Relaxed structures: Si4C3Ge

In Si4C3Ge, every Si atom was replaced by Sn or Pb. Each began in the structure of Si4C3Ge, and the atoms and the lattice relaxed within its symmetry.

Si4C3Ge (Cm), unstable to distortion according to a learned potential, relaxed in PBE (GPAW):
{"group": "Cm", "cell": {"a": 10.84, "b": 2.789, "c": 6.762, "beta": 99.79}, "sites": [["C", "2a", 0.033, 0, 0.6649], ["C", "2a", 0.3399, 0, 0.4974], ["C", "2a", 0.3925, 0.5, 0.5979], ["Ge", "2a", 0.1471, 0, 0.4479], ["Si", "2a", 0.0565, 0.5, 0.1505], ["Si", "2a", 0.1057, 0.5, 0.8212], ["Si", "2a", 0.3285, 0.5, 0.8716], ["Si", "2a", 0.3469, 0, 0.1985]]}
